LiAlPCl (R3m)

This crystal was modelled from LiAlPBr (R3m; itself made from ZnS by substitution) by replacing Br by Cl.

LDA: plane-wave DFT (Quantum ESPRESSO), gave the structure
PET-OMAD-S: machine-learned potential, relaxed for itself

Computing times, on virtual CPUs of a shared server
Method | k-points | One run
LDA (Quantum ESPRESSO) | 11×11×11 | 1.7 min on 2 CPUs
PET-OMAD-S | n/a | under 1 s on 1 CPU
One run is the wall time to compute the 4-atom cell from scratch, at fixed geometry with those k-points, plus any analysis of its bands, orbitals and charges, which differs between methods.

A machine-learned potential finds that this structure, once disturbed, distorts and gains at least 505 meV per atom. The density of states is a broadened average over interpolated bands, and can be 20% or more from the value at the Fermi level itself. The formation energy's elemental references include orthorhombic P. The Fermi velocity is from interpolated bands, which at times puts it 10 to 20% too low.

Method | Formation energy (eV/atom) | Volume per atom (Å³) | Density of states at E_F (states/eV per atom) | Mean Fermi velocity (10⁵ m/s)
LDA | −0.335 | 21.09 | 0.41 | 2.4
PET-OMAD-S | −0.261 | 21.55 | n/a | n/a

It has no band gap in LDA.

At 0 K, PET-OMAD-S finds it unstable, with imaginary vibration at the zone centre (down to 67i cm⁻¹).

Trigonal, R3m (No. 160, hexagonal axes), with a = 4.059 Å, c = 17.743 Å
Li 3a (0, 0, 0.9797)
Al 3a (0, 0, 0.5147)
P 3a (0, 0, 0.6355)
Cl 3a (0, 0, 0.1200)